Relaxed structures: YCl3

Biaxial strain was applied to a sheet of YCl3 in its plane. Positive strain is tensile. Only the atoms relaxed in the strained cells.

A sheet of YCl3, -1.5% biaxial strain in its plane, relaxed in PBE (VASP):
8
Lattice="6.8594 -0.0131 0 -3.4184 5.947 0 0 0 15.9899" pbc="T T F"
Cl 2.978 0.779 6.489
Cl -0.803 2.972 6.489
Cl 2.986 5.15 6.489
Y 5.146 0.98 7.995
Y -1.705 4.954 7.995
Cl 0.455 0.784 9.501
Cl 4.244 2.962 9.501
Cl 0.463 5.155 9.501

A sheet of YCl3, -0.75% biaxial strain in its plane, relaxed in PBE (VASP):
8
Lattice="6.9117 -0.0132 0 -3.4444 5.9923 0 0 0 15.9899" pbc="T T F"
Cl 3.011 0.766 6.493
Cl -0.831 2.994 6.493
Cl 3.02 5.208 6.493
Y 5.186 0.988 7.995
Y -1.718 4.991 7.995
Cl 0.447 0.771 9.497
Cl 4.298 2.985 9.497
Cl 0.456 5.213 9.497

A sheet of YCl3, +0.75% biaxial strain in its plane, relaxed in PBE (VASP):
8
Lattice="7.0161 -0.0134 0 -3.4965 6.0828 0 0 0 15.9899" pbc="T T F"
Cl 3.082 0.735 6.497
Cl -0.893 3.04 6.497
Cl 3.091 5.33 6.497
Y 5.264 1.003 7.995
Y -1.744 5.067 7.995
Cl 0.429 0.74 9.493
Cl 4.413 3.03 9.493
Cl 0.438 5.335 9.493

A sheet of YCl3, +1.5% biaxial strain in its plane, relaxed in PBE (VASP):
8
Lattice="7.0684 -0.0135 0 -3.5225 6.1281 0 0 0 15.9899" pbc="T T F"
Cl 3.115 0.722 6.501
Cl -0.921 3.062 6.501
Cl 3.124 5.387 6.501
Y 5.303 1.01 7.995
Y -1.757 5.105 7.995
Cl 0.422 0.727 9.489
Cl 4.467 3.052 9.489
Cl 0.431 5.393 9.489

A sheet of YCl3, +1.5% biaxial strain in its plane, relaxed in PBEsol (GPAW):
8
Lattice="6.9331 -0.0132 0 -3.4551 6.0108 0 0 0 15.9899" pbc="T T F"
Cl 3.045 0.727 6.513
Cl -0.881 3.004 6.513
Cl 3.053 5.265 6.513
Y 5.202 0.991 7.995
Y -1.724 5.007 7.995
Cl 0.425 0.732 9.477
Cl 4.359 2.994 9.477
Cl 0.433 5.27 9.477

A sheet of YCl3, +1.5% biaxial strain in its plane, relaxed in r2SCAN (GPAW):
8
Lattice="6.983 -0.0133 0 -3.4799 6.0541 0 0 0 15.9899" pbc="T T F"
Cl 3.049 0.763 6.517
Cl -0.852 3.025 6.517
Cl 3.058 5.273 6.517
Y 5.239 0.998 7.995
Y -1.736 5.043 7.995
Cl 0.446 0.768 9.473
Cl 4.355 3.015 9.473
Cl 0.454 5.277 9.473
